Relaxed structures: BeZnSe2

Hydrostatic pressure was applied to BeZnSe2. The atoms and the lattice relaxed at each pressure.

BeZnSe2 (Pna21), relaxed in r2SCAN (our DFT code):
{"group": "Pna2_1", "cell": {"a": 6.585, "b": 7.651, "c": 6.283}, "sites": [["Be", "4a", 0.0776, 0.6255, 0.0013], ["Se", "4a", 0.0682, 0.6108, 0.6433], ["Se", "4a", 0.0976, 0.1392, 0.6105], ["Zn", "4a", 0.0873, 0.124, 0.9997]]}

BeZnSe2 (Pna21), relaxed in optB86b-vdW+U (VASP):
{"group": "Pna2_1", "cell": {"a": 6.58, "b": 7.648, "c": 6.282}, "sites": [["Be", "4a", 0.0777, 0.6255, 0.0011], ["Se", "4a", 0.0687, 0.6111, 0.6429], ["Se", "4a", 0.0975, 0.1391, 0.611], ["Zn", "4a", 0.0867, 0.1238, 0.9999]]}

BeZnSe2 (Pna21), at 1.5 GPa, relaxed in r2SCAN (our DFT code):
{"group": "Pna2_1", "cell": {"a": 6.538, "b": 7.6, "c": 6.244}, "sites": [["Be", "4a", 0.0776, 0.6256, 0.0012], ["Se", "4a", 0.068, 0.6106, 0.6436], ["Se", "4a", 0.0978, 0.1394, 0.6104], ["Zn", "4a", 0.0871, 0.1239, 0.9996]]}

BeZnSe2 (Pna21), at 1.5 GPa, relaxed in PBEsol (our DFT code):
{"group": "Pna2_1", "cell": {"a": 6.496, "b": 7.551, "c": 6.204}, "sites": [["Be", "4a", 0.0778, 0.6257, 0.0013], ["Se", "4a", 0.0677, 0.6103, 0.644], ["Se", "4a", 0.098, 0.1397, 0.6101], ["Zn", "4a", 0.0871, 0.1239, 0.9995]]}

BeZnSe2 (Pna21), at 3 GPa, relaxed in r2SCAN (our DFT code):
{"group": "Pna2_1", "cell": {"a": 6.496, "b": 7.553, "c": 6.207}, "sites": [["Be", "4a", 0.0777, 0.6256, 0.0012], ["Se", "4a", 0.0678, 0.6105, 0.6439], ["Se", "4a", 0.0979, 0.1396, 0.6104], ["Zn", "4a", 0.087, 0.1239, 0.9995]]}

BeZnSe2 (Pna21), at 3 GPa, relaxed in PBEsol (our DFT code):
{"group": "Pna2_1", "cell": {"a": 6.453, "b": 7.504, "c": 6.168}, "sites": [["Be", "4a", 0.0778, 0.6257, 0.0012], ["Se", "4a", 0.0675, 0.6102, 0.6443], ["Se", "4a", 0.0981, 0.1399, 0.61], ["Zn", "4a", 0.087, 0.1239, 0.9994]]}

BeZnSe2 (Pna21), at 6 GPa, relaxed in r2SCAN (our DFT code):
{"group": "Pna2_1", "cell": {"a": 6.418, "b": 7.469, "c": 6.143}, "sites": [["Be", "4a", 0.0777, 0.6257, 0.0011], ["Se", "4a", 0.0675, 0.6103, 0.6445], ["Se", "4a", 0.0981, 0.1399, 0.6102], ["Zn", "4a", 0.0868, 0.1238, 0.9992]]}

BeZnSe2 (Pna21), at 6 GPa, relaxed in PBEsol (our DFT code):
{"group": "Pna2_1", "cell": {"a": 6.376, "b": 7.421, "c": 6.105}, "sites": [["Be", "4a", 0.0778, 0.6258, 0.0011], ["Se", "4a", 0.0671, 0.6099, 0.6449], ["Se", "4a", 0.0983, 0.1402, 0.6098], ["Zn", "4a", 0.0869, 0.1238, 0.9991]]}

BeZnSe2 (Pna21), at 6 GPa, relaxed in optB86b-vdW+U (VASP):
{"group": "Pna2_1", "cell": {"a": 6.407, "b": 7.46, "c": 6.137}, "sites": [["Be", "4a", 0.0781, 0.6258, 0.0009], ["Se", "4a", 0.0674, 0.6107, 0.644], ["Se", "4a", 0.0974, 0.1394, 0.6107], ["Zn", "4a", 0.0873, 0.1239, 0.9992]]}
